Relaxed structures: Hf5C3Si2

In Hf5C3Si2 at 3 GPa, every Si atom was replaced by Al, Sn or Ta. Each began in the structure of Hf5C3Si2, and the atoms and the lattice relaxed at 3 GPa within its symmetry.

Hf5C3Al2 (C2/m), at 3 GPa, relaxed in LDA:
{"group": "C2/m", "cell": {"a": 5.565, "b": 3.213, "c": 16.745, "beta": 96.34}, "sites": [["Al", "4i", 0.0963, 0.5, 0.7893], ["C", "2a", 0, 0, 0], ["C", "4i", 0.1395, 0, 0.4182], ["Hf", "2d", 0, 0.5, 0.5], ["Hf", "4i", 0.1912, 0.5, 0.074], ["Hf", "4i", 0.2169, 0, 0.6515]]}

Hf5C3Sn2 (C2/m), at 3 GPa, relaxed in LDA:
{"group": "C2/m", "cell": {"a": 5.646, "b": 3.261, "c": 16.808, "beta": 96.4}, "sites": [["C", "2a", 0, 0, 0], ["C", "4i", 0.1399, 0, 0.4195], ["Hf", "2d", 0, 0.5, 0.5], ["Hf", "4i", 0.1904, 0.5, 0.072], ["Hf", "4i", 0.2161, 0, 0.649], ["Sn", "4i", 0.0961, 0.5, 0.7884]]}

Hf5C3Ta2 (C2/m), at 3 GPa, relaxed in LDA:
{"group": "C2/m", "cell": {"a": 5.438, "b": 3.13, "c": 17.616, "beta": 95.91}, "sites": [["C", "2a", 0, 0, 0], ["C", "4i", 0.1408, 0, 0.422], ["Hf", "2d", 0, 0.5, 0.5], ["Hf", "4i", 0.1918, 0.5, 0.0742], ["Hf", "4i", 0.2157, 0, 0.649], ["Ta", "4i", 0.0887, 0.5, 0.7879]]}
